Relaxed structures: V2O5

In V2O5, a fraction x of the V atoms was replaced by Nb. Every composition used one cell of 14 atoms with 4 of these sites, and the atoms and the lattice relaxed.

NbV3O10 (Pm), relaxed in r2SCAN+D3(BJ):
{"group": "Pm", "cell": {"a": 4.093, "b": 3.614, "c": 11.947, "beta": 90.31}, "sites": [["Nb", "1b", 0.0851, 0.5, 0.6451], ["O", "1a", 0.0085, 0, 0.3124], ["O", "1a", 0.5069, 0, 0.1474], ["O", "1a", 0.5096, 0, 0.8598], ["O", "1a", 0.9938, 0, 0.0049], ["O", "1a", 0.9971, 0, 0.6932], ["O", "1b", 0.011, 0.5, 0.4871], ["O", "1b", 0.4936, 0.5, 0.3439], ["O", "1b", 0.5152, 0.5, 0.6443], ["O", "1b", 0.9908, 0.5, 0.1794], ["O", "1b", 0.9929, 0.5, 0.8283], ["V", "1a", 0.892, 0, 0.1493], ["V", "1a", 0.8954, 0, 0.8614], ["V", "1b", 0.1081, 0.5, 0.3434]]}

NbV3O10 (Pm), relaxed in HSE06+D3(BJ):
{"group": "Pm", "cell": {"a": 4.135, "b": 3.598, "c": 11.804, "beta": 90.42}, "sites": [["Nb", "1b", 0.0883, 0.5, 0.6455], ["O", "1a", 0.0094, 0, 0.3121], ["O", "1a", 0.5157, 0, 0.1462], ["O", "1a", 0.5177, 0, 0.8611], ["O", "1a", 0.9954, 0, 0.6928], ["O", "1a", 0.9977, 0, 0.0048], ["O", "1b", 0.0072, 0.5, 0.4869], ["O", "1b", 0.4849, 0.5, 0.345], ["O", "1b", 0.5084, 0.5, 0.6443], ["O", "1b", 0.9898, 0.5, 0.1794], ["O", "1b", 0.9917, 0.5, 0.8281], ["V", "1a", 0.8911, 0, 0.1493], ["V", "1a", 0.8935, 0, 0.8611], ["V", "1b", 0.109, 0.5, 0.3432]]}

NbVO5 (Pmn21), relaxed in HSE06+D3(BJ):
{"group": "Pmn2_1", "cell": {"a": 3.673, "b": 4.01, "c": 12.191}, "sites": [["Nb", "2a", 0, 0.0805, 0.1474], ["O", "2a", 0, 0.0096, 0.992], ["O", "2a", 0, 0.4913, 0.8512], ["O", "2a", 0, 0.5166, 0.1443], ["O", "2a", 0, 0.9886, 0.3215], ["O", "2a", 0, 0.9969, 0.6904], ["V", "2a", 0, 0.1029, 0.8533]]}

Nb3VO10 (Pm), relaxed in r2SCAN+D3(BJ):
{"group": "Pm", "cell": {"a": 3.982, "b": 3.756, "c": 12.607, "beta": 90.09}, "sites": [["Nb", "1a", 0.9232, 0, 0.1552], ["Nb", "1a", 0.9301, 0, 0.8555], ["Nb", "1b", 0.0699, 0.5, 0.639], ["O", "1a", 0.0029, 0, 0.6798], ["O", "1a", 0.0133, 0, 0.324], ["O", "1a", 0.4784, 0, 0.1535], ["O", "1a", 0.4838, 0, 0.8512], ["O", "1a", 0.9859, 0, 0.0042], ["O", "1b", 0.0099, 0.5, 0.4884], ["O", "1b", 0.4969, 0.5, 0.3498], ["O", "1b", 0.5155, 0.5, 0.6397], ["O", "1b", 0.9932, 0.5, 0.1951], ["O", "1b", 0.9974, 0.5, 0.8123], ["V", "1b", 0.0997, 0.5, 0.3522]]}

Nb3VO10 (Pm), relaxed in HSE06+D3(BJ):
{"group": "Pm", "cell": {"a": 3.961, "b": 3.735, "c": 12.514, "beta": 90.14}, "sites": [["Nb", "1a", 0.9236, 0, 0.1552], ["Nb", "1a", 0.9298, 0, 0.8555], ["Nb", "1b", 0.0704, 0.5, 0.639], ["O", "1a", 0.0027, 0, 0.6798], ["O", "1a", 0.0138, 0, 0.3238], ["O", "1a", 0.4805, 0, 0.153], ["O", "1a", 0.4853, 0, 0.8518], ["O", "1a", 0.9877, 0, 0.0041], ["O", "1b", 0.0079, 0.5, 0.4882], ["O", "1b", 0.4933, 0.5, 0.3508], ["O", "1b", 0.5138, 0.5, 0.639], ["O", "1b", 0.9934, 0.5, 0.1954], ["O", "1b", 0.9976, 0.5, 0.812], ["V", "1b", 0.1002, 0.5, 0.3524]]}

Nb2O5 (Pmmn), relaxed in HSE06+D3(BJ):
{"group": "Pmmn", "origin": 2, "cell": {"a": 3.792, "b": 12.819, "c": 3.936}, "sites": [["Nb", "4e", 0.25, 0.1038, 0.0685], ["O", "2a", 0.25, 0.25, 0.0116], ["O", "4e", 0.25, 0.1017, 0.5158], ["O", "4e", 0.25, 0.5651, 0.9943]]}
